Orthorhombic Hf3MoCo2Ge3 from first principles

This crystal was derived from Ti3WCo2Ge3 (Amm2; itself made from TiCoGe by substitution) by replacing Ti by Hf, then replacing W by Mo.

Our DFT code relaxed the cell in r2SCAN, with our DFT code's soft PAW datasets, plane waves to 500 eV, Gaussian smearing of 0.1 eV. A copy was also relaxed with the hybrid HSE06 (our DFT code) and PBEsol (our DFT code).

Computing times, on virtual CPUs of a shared AMD EPYC server
Method | k-points | One run
r2SCAN (our DFT code) | 9×6×6 | 2.4 min on 1 CPU
PBEsol (our DFT code) | 9×6×6 | 93 s on 1 CPU
rSCAN (VASP) | 9×6×6 | not given
TASK (VASP) | 9×6×6 | not given
HSE06 (our DFT code) | 9×6×6 | 2.2 min on 8 CPUs
HSE12s+SOC (our DFT code) | 9×6×6 | 16 min on 16 CPUs
One run is the wall time to compute the 9-atom cell from scratch, at fixed geometry with those k-points, plus any analysis of its bands, orbitals and charges, which differs between methods.

The properties listed below are for a state with no moment on Co. HSE06 tends to make a metal's bands too wide and its moments too large, so a GGA is often nearer to measurement. The density of states is a broadened average over interpolated bands, and can be 20% or more from the value at the Fermi level itself.

data_Hf3MoCo2Ge3
_symmetry_space_group_name_H-M 'Amm2'
_symmetry_Int_Tables_number 38
_cell_length_a 3.668
_cell_length_b 11.25
_cell_length_c 6.82
_cell_angle_alpha 90
_cell_angle_beta 90
_cell_angle_gamma 90
loop_
_atom_site_label
_atom_site_fract_x
_atom_site_fract_y
_atom_site_fract_z
Hf1 0.5 0 0.5868
Hf2 0.5 0.2031 0.217
Co1 0 0.3773 0.3733
Ge1 0 0.3275 0.0097
Ge2 0.5 0 0.9746
Mo1 0 0 0.2386

At 0 K, PBEsol finds no imaginary vibration at the zone centre.

Property | Method and value
Formation energy (eV/atom) | r2SCAN gives −0.581, HSE06 gives −0.522, PBEsol gives −0.663
Volume per atom (Å³) | r2SCAN gives 15.63, HSE06 gives 15.60, PBEsol gives 15.37
Bulk modulus (GPa) | r2SCAN gives 182, HSE06 gives 183, PBEsol gives 186
Density of states at E_F (states/eV per atom) | r2SCAN gives 0.50, HSE06 gives 0.30, PBEsol gives 0.53

It has no band gap in r2SCAN, and the states at the Fermi level are mainly Co d and Hf d. It has none in HSE06 or HSE12s+SOC either.